Computed properties of Hf2FeCo (P4/mmm)

This crystal was derived from Ti2FeIr (P4/mmm) by replacing Ir by Co, then replacing Ti by Hf.

PBEsol: plane-wave DFT (VASP), gave the structure
MACE-MPA-0: machine-learned potential, relaxed for itself
SCAN: meta-GGA DFT (GPAW), at the PBEsol geometry

Computing times, on virtual CPUs of a shared Intel Xeon server
Method | k-points | One run
PBEsol (VASP) | 12×12×6 | not given
SCAN (GPAW) | 12×12×6 | 4 min on 8 CPUs
rMS-RPBEl (VASP) | 12×12×6 | not given
MACE-MPA-0 | n/a | under 1 s on 1 CPU
PBEsol+DMFT (w2dynamics) | 20×20×10 | not given
One run is the wall time to compute the 4-atom cell from scratch, at fixed geometry with those k-points, plus any analysis of its bands, orbitals and charges, which differs between methods. DMFT's k-points and times are for primitive cells, which can have fewer atoms, and one run covers its bands and all the iterations of its loop.

The anisotropy is the energy with the spins across an axis, as a mean over such directions, less that with them along it. Here that axis is the crystal's main axis of symmetry. It is the spin-orbit part alone, with no dipolar or shape energy, for a perfectly ordered crystal at 0 K, from the magnetic force theorem on a finer k-mesh than the one listed (in the first method, 21×21×11). In tests on 17 metals, PBEsol gave the measured sign for 16, but came within a factor of two for only 10. Bulk Hf2FeCo was computed with parallel spins. At its relaxed geometry under PBEsol, the lower of two antiparallel starts ends about 25 meV per magnetic atom higher, and no other order was tried.

The crystal is tetragonal (P4/mmm). Its primitive cell in extended XYZ format, in Å:
4
Lattice="3.1062 0 0 0 3.1062 0 0 0 6.1837" pbc="T T T"
Hf 0 0 1.538
Hf 0 0 4.645
Fe 1.553 1.553 0
Co 1.553 1.553 3.092

Property | Method and value
Formation energy (eV/atom) | PBEsol gives −0.393, MACE-MPA-0 gives −0.365
Spin moment per atom (μB) | PBEsol gives 0.18, SCAN gives 0.31
Volume per atom (Å³) | PBEsol gives 14.92, MACE-MPA-0 gives 15.43
Magnetocrystalline anisotropy (positive for an easy axis), in meV/atom | PBEsol gives 0.011

It has no band gap in PBEsol, and the states at the Fermi level are mainly Co d and Fe d. Dynamical mean-field theory (PBEsol+DMFT in w2dynamics; U = 7.3 eV and J = 0.88 eV on Co d; U = 6.6 eV and J = 0.82 eV on Fe d) describes the paramagnet at 600 K. Such results depend on U and J. The paramagnet is a Fermi liquid. It has a mass enhancement of 1.6 and no large unscreened d moment.

At 0 K, MACE-MPA-0 finds no imaginary vibration in a supercell of 16 atoms.